Relaxed structures: In2AlNSb2

In In2AlNSb2, every Sb atom was replaced by P or As. Each began in the structure of In2AlNSb2, and the atoms and the lattice relaxed within its symmetry.

In2AlNSb2 (P3m1), relaxed in rSCAN (VASP):
{"group": "P3m1", "cell": {"a": 4.172, "c": 10.351}, "sites": [["Al", "1a", 0, 0, 0.0524], ["In", "1b", "1/3", "2/3", 0.6812], ["In", "1c", "2/3", "1/3", 0.2801], ["N", "1a", 0, 0, 0.2315], ["Sb", "1b", "1/3", "2/3", 0.9496], ["Sb", "1c", "2/3", "1/3", 0.5553]]}

In2AlNSb2 (P3m1), relaxed in MS0 (VASP):
{"group": "P3m1", "cell": {"a": 4.17, "c": 10.322}, "sites": [["Al", "1a", 0, 0, 0.0523], ["In", "1b", "1/3", "2/3", 0.6813], ["In", "1c", "2/3", "1/3", 0.2798], ["N", "1a", 0, 0, 0.2322], ["Sb", "1b", "1/3", "2/3", 0.949], ["Sb", "1c", "2/3", "1/3", 0.5554]]}

In2AlNSb2 (P3m1), relaxed in HSEsol (our DFT code):
{"group": "P3m1", "cell": {"a": 4.115, "c": 10.248}, "sites": [["Al", "1a", 0, 0, 0.0527], ["In", "1b", "1/3", "2/3", 0.6811], ["In", "1c", "2/3", "1/3", 0.2802], ["N", "1a", 0, 0, 0.2331], ["Sb", "1b", "1/3", "2/3", 0.9486], ["Sb", "1c", "2/3", "1/3", 0.5543]]}

In2AlNP2 (P3m1), relaxed in r2SCAN (our DFT code):
{"group": "P3m1", "cell": {"a": 3.856, "c": 9.433}, "sites": [["Al", "1a", 0, 0, 0.0331], ["In", "1b", "1/3", "2/3", 0.6777], ["In", "1c", "2/3", "1/3", 0.2969], ["N", "1a", 0, 0, 0.2311], ["P", "1b", "1/3", "2/3", 0.946], ["P", "1c", "2/3", "1/3", 0.5652]]}

In2AlNP2 (P3m1), relaxed in PBEsol (our DFT code):
{"group": "P3m1", "cell": {"a": 3.841, "c": 9.415}, "sites": [["Al", "1a", 0, 0, 0.0332], ["In", "1b", "1/3", "2/3", 0.6781], ["In", "1c", "2/3", "1/3", 0.2963], ["N", "1a", 0, 0, 0.2322], ["P", "1b", "1/3", "2/3", 0.9455], ["P", "1c", "2/3", "1/3", 0.5647]]}

In2AlNP2 (P3m1), relaxed in rSCAN (VASP):
{"group": "P3m1", "cell": {"a": 3.853, "c": 9.419}, "sites": [["Al", "1a", 0, 0, 0.0329], ["In", "1b", "1/3", "2/3", 0.6776], ["In", "1c", "2/3", "1/3", 0.2972], ["N", "1a", 0, 0, 0.2309], ["P", "1b", "1/3", "2/3", 0.946], ["P", "1c", "2/3", "1/3", 0.5654]]}

In2AlNP2 (P3m1), relaxed in MS0 (VASP):
{"group": "P3m1", "cell": {"a": 3.865, "c": 9.444}, "sites": [["Al", "1a", 0, 0, 0.0327], ["In", "1b", "1/3", "2/3", 0.6777], ["In", "1c", "2/3", "1/3", 0.2969], ["N", "1a", 0, 0, 0.2307], ["P", "1b", "1/3", "2/3", 0.9464], ["P", "1c", "2/3", "1/3", 0.5655]]}

In2AlNP2 (P3m1), relaxed in HSE06 (our DFT code):
{"group": "P3m1", "cell": {"a": 3.851, "c": 9.416}, "sites": [["Al", "1a", 0, 0, 0.0335], ["In", "1b", "1/3", "2/3", 0.6774], ["In", "1c", "2/3", "1/3", 0.2968], ["N", "1a", 0, 0, 0.2316], ["P", "1b", "1/3", "2/3", 0.9458], ["P", "1c", "2/3", "1/3", 0.565]]}

In2AlNAs2 (P3m1), relaxed in r2SCAN (our DFT code):
{"group": "P3m1", "cell": {"a": 3.95, "c": 9.69}, "sites": [["Al", "1a", 0, 0, 0.0387], ["As", "1b", "1/3", "2/3", 0.9479], ["As", "1c", "2/3", "1/3", 0.5619], ["In", "1b", "1/3", "2/3", 0.6789], ["In", "1c", "2/3", "1/3", 0.2914], ["N", "1a", 0, 0, 0.2312]]}

In2AlNAs2 (P3m1), relaxed in PBEsol (our DFT code):
{"group": "P3m1", "cell": {"a": 3.931, "c": 9.7}, "sites": [["Al", "1a", 0, 0, 0.0395], ["As", "1b", "1/3", "2/3", 0.9474], ["As", "1c", "2/3", "1/3", 0.5608], ["In", "1b", "1/3", "2/3", 0.6799], ["In", "1c", "2/3", "1/3", 0.2901], ["N", "1a", 0, 0, 0.2323]]}

In2AlNAs2 (P3m1), relaxed in rSCAN (VASP):
{"group": "P3m1", "cell": {"a": 3.95, "c": 9.685}, "sites": [["Al", "1a", 0, 0, 0.0387], ["As", "1b", "1/3", "2/3", 0.948], ["As", "1c", "2/3", "1/3", 0.5621], ["In", "1b", "1/3", "2/3", 0.6788], ["In", "1c", "2/3", "1/3", 0.2916], ["N", "1a", 0, 0, 0.2309]]}

In2AlNAs2 (P3m1), relaxed in MS0 (VASP):
{"group": "P3m1", "cell": {"a": 3.961, "c": 9.689}, "sites": [["Al", "1a", 0, 0, 0.0388], ["As", "1b", "1/3", "2/3", 0.9482], ["As", "1c", "2/3", "1/3", 0.5622], ["In", "1b", "1/3", "2/3", 0.6788], ["In", "1c", "2/3", "1/3", 0.2907], ["N", "1a", 0, 0, 0.2313]]}

In2AlNAs2 (P3m1), relaxed in HSEsol (our DFT code):
{"group": "P3m1", "cell": {"a": 3.912, "c": 9.607}, "sites": [["Al", "1a", 0, 0, 0.0393], ["As", "1b", "1/3", "2/3", 0.947], ["As", "1c", "2/3", "1/3", 0.5614], ["In", "1b", "1/3", "2/3", 0.6784], ["In", "1c", "2/3", "1/3", 0.2914], ["N", "1a", 0, 0, 0.2325]]}

In2AlNAs2 (P3m1), relaxed in HSE06 (our DFT code):
{"group": "P3m1", "cell": {"a": 3.947, "c": 9.679}, "sites": [["Al", "1a", 0, 0, 0.0393], ["As", "1b", "1/3", "2/3", 0.9477], ["As", "1c", "2/3", "1/3", 0.5617], ["In", "1b", "1/3", "2/3", 0.6784], ["In", "1c", "2/3", "1/3", 0.2912], ["N", "1a", 0, 0, 0.2317]]}

In2AlNAs2 (P3m1), held on the lattice of In2AlNSb2, relaxed in r2SCAN (our DFT code):
{"group": "P3m1", "cell": {"a": 4.168, "c": 10.354}, "sites": [["Al", "1a", 0, 0, 0.0401], ["As", "1b", "1/3", "2/3", 0.9496], ["As", "1c", "2/3", "1/3", 0.5664], ["In", "1b", "1/3", "2/3", 0.6787], ["In", "1c", "2/3", "1/3", 0.2908], ["N", "1a", 0, 0, 0.2243]]}

In2AlNAs2 (P3m1), held on the lattice of In2AlNSb2, relaxed in PBEsol (our DFT code):
{"group": "P3m1", "cell": {"a": 4.13, "c": 10.374}, "sites": [["Al", "1a", 0, 0, 0.0406], ["As", "1b", "1/3", "2/3", 0.9491], ["As", "1c", "2/3", "1/3", 0.5658], ["In", "1b", "1/3", "2/3", 0.6807], ["In", "1c", "2/3", "1/3", 0.2888], ["N", "1a", 0, 0, 0.2251]]}

In2AlNAs2 (P3m1), held on the lattice of In2AlNSb2, relaxed in rSCAN (VASP):
{"group": "P3m1", "cell": {"a": 4.172, "c": 10.352}, "sites": [["Al", "1a", 0, 0, 0.0401], ["As", "1b", "1/3", "2/3", 0.9497], ["As", "1c", "2/3", "1/3", 0.5667], ["In", "1b", "1/3", "2/3", 0.6785], ["In", "1c", "2/3", "1/3", 0.2911], ["N", "1a", 0, 0, 0.224]]}

In2AlNAs2 (P3m1), held on the lattice of In2AlNSb2, relaxed in MS0 (VASP):
{"group": "P3m1", "cell": {"a": 4.17, "c": 10.322}, "sites": [["Al", "1a", 0, 0, 0.0397], ["As", "1b", "1/3", "2/3", 0.95], ["As", "1c", "2/3", "1/3", 0.5667], ["In", "1b", "1/3", "2/3", 0.6793], ["In", "1c", "2/3", "1/3", 0.29], ["N", "1a", 0, 0, 0.2243]]}

In2AlNAs2 (P3m1), held on the lattice of In2AlNSb2, relaxed in HSE06 (our DFT code):
{"group": "P3m1", "cell": {"a": 4.158, "c": 10.33}, "sites": [["Al", "1a", 0, 0, 0.0407], ["As", "1b", "1/3", "2/3", 0.9492], ["As", "1c", "2/3", "1/3", 0.5658], ["In", "1b", "1/3", "2/3", 0.6779], ["In", "1c", "2/3", "1/3", 0.2911], ["N", "1a", 0, 0, 0.2253]]}
